Relaxed structures: LaNi2Si

One point defect at a time was put into LaNi2Si: Si vacancy; La vacancy. The perfect cell has 32 atoms. Its lattice was held, and the atoms relaxed.

LaNi2Si (R-3m), relaxed in r2SCAN (VASP):
{"group": "R-3m", "cell": {"a": 3.987, "c": 15.101}, "sites": [["La", "3a", 0, 0, 0], ["Ni", "6c", 0, 0, 0.1979], ["Si", "3b", 0, 0, 0.5]]}

A neutral Si vacancy in LaNi2Si (R-3m), 32-atom cell, relaxed in r2SCAN (VASP):
{"group": "R-3m", "cell": {"a": 7.973, "c": 30.203}, "sites": [["La", "6c", 0, 0, 0.2498], ["La", "18h", 0.0003, 0.5001, 0.7507], ["Ni", "6c", 0, 0, 0.1504], ["Ni", "6c", 0, 0, 0.3492], ["Ni", "18h", 0.0001, 0.5001, 0.3486], ["Ni", "18h", 0.0045, 0.5022, 0.1519], ["Si", "3a", 0, 0, 0], ["Si", "9d", 0, 0.5, 0.5], ["Si", "9e", 0, 0.5, 0]]}

A neutral Si vacancy in LaNi2Si (R-3m), 32-atom cell, relaxed in PBEsol (VASP):
{"group": "R-3m", "cell": {"a": 7.953, "c": 29.659}, "sites": [["La", "6c", 0, 0, 0.2498], ["La", "18h", 0.0001, 0.5, 0.7506], ["Ni", "6c", 0, 0, 0.1506], ["Ni", "6c", 0, 0, 0.3494], ["Ni", "18h", 0, 0.5, 0.651], ["Ni", "18h", 0.0053, 0.5026, 0.1516], ["Si", "3a", 0, 0, 0], ["Si", "9d", 0, 0.5, 0.5], ["Si", "9e", 0, 0.5, 0]]}

A neutral La vacancy in LaNi2Si (R-3m), 32-atom cell, relaxed in r2SCAN (VASP):
{"group": "R-3m", "cell": {"a": 7.973, "c": 30.203}, "sites": [["La", "3b", 0, 0, 0.5], ["La", "9d", 0, 0.5, 0.5], ["La", "9e", 0, 0.5, 0], ["Ni", "6c", 0, 0, 0.0918], ["Ni", "6c", 0, 0, 0.3992], ["Ni", "18h", 0.002, 0.501, 0.0993], ["Ni", "18h", 0.0027, 0.5013, 0.4031], ["Si", "6c", 0, 0, 0.2494], ["Si", "18h", 0.0015, 0.5008, 0.2502]]}

A neutral La vacancy in LaNi2Si (R-3m), 32-atom cell, relaxed in PBEsol (VASP):
{"group": "R-3m", "cell": {"a": 7.953, "c": 29.659}, "sites": [["La", "3b", 0, 0, 0.5], ["La", "9d", 0, 0.5, 0.5], ["La", "9e", 0, 0.5, 0], ["Ni", "6c", 0, 0, 0.0919], ["Ni", "6c", 0, 0, 0.3991], ["Ni", "18h", 0.0019, 0.501, 0.0996], ["Ni", "18h", 0.0026, 0.5013, 0.4023], ["Si", "6c", 0, 0, 0.2497], ["Si", "18h", 0.0009, 0.5005, 0.2501]]}
